Crystal record: TlBiCl6 (R-3m)

This crystal was modelled from CsSbCl6 (R-3m) by replacing Sb by Bi, then replacing Cs by Tl.

Method
The geometry is from HSE06 (VASP, 450 eV cutoff) under symmetry constraints. Single-point runs followed with G0W0@HSE06 (VASP). Values from r2SCAN (VASP) and the machine-learned potential PET-OMat-S follow a separate relaxation.

Computing times, on virtual CPUs of a shared Intel Xeon server
Method | k-points | One run
HSE06 (VASP) | 3×3×3 | 9.4 min on 2 CPUs
r2SCAN (VASP) | 4×4×4 | 3 min on 1 CPU
SCAN (VASP) | 4×4×4 | 4.2 min on 1 CPU
HSEsol (VASP) | 3×3×3 | 1.8 min on 8 CPUs
G0W0@HSE06 (VASP) | 2×2×2 | 14 min on 16 CPUs
evGW@r2SCAN (VASP) | 2×2×2 | 11 min on 16 CPUs
PET-OMat-S | n/a | under 1 s on 1 CPU
One run is the wall time to compute the 8-atom cell from scratch, at fixed geometry with those k-points, plus any analysis of its bands, orbitals and charges, which differs between methods. Semilocal runs correct the energies, forces and stresses of HSE06 (VASP) for a coarse k-mesh, and a single run's time leaves them out.

A machine-learned potential finds that this structure, once disturbed, distorts and gains at least 35 meV per atom. The G0W0@HSE06 gap is rough, as its basis and k-mesh aren't fully converged. Spin-orbit coupling is left out of the properties listed below, though the crystal holds Bi and Tl. The HSE06 k-mesh is coarse, which can put its gap about 0.05 eV off.

Structure
The crystal is trigonal, R-3m (No. 166, hexagonal axes), with a = 7.069 Å, c = 19.371 Å. Its sites are Cl 18h (0.0050, 0.5025, 0.0922); Bi 3b (0, 0, 1/2); Tl 3a (0, 0, 0). Bi has 6 Cl at 2.47 Å.

Properties
Method | Band gap (eV) | Formation energy (eV/atom) | Volume per atom (Å³) | Harmonic-mean electron mass (m_e)
HSE06 | 1.83 | −0.640 | 34.93 | n/a
G0W0@HSE06 | 3.31 | n/a | n/a | n/a
r2SCAN | 0.69 | −0.757 | 33.13 | 0.594
PET-OMat-S | n/a | −0.832 | 35.53 | n/a

In HSE06 the gap is indirect; the conduction edge is mainly Cl p and Bi s. evGW@r2SCAN tends to overestimate gaps. The self-consistent evGW@r2SCAN in the program VASP gives a band gap of 3.68 eV.

Stability
At 0 K, PET-OMat-S finds it unstable, with imaginary vibration at the zone centre (down to 49i cm⁻¹).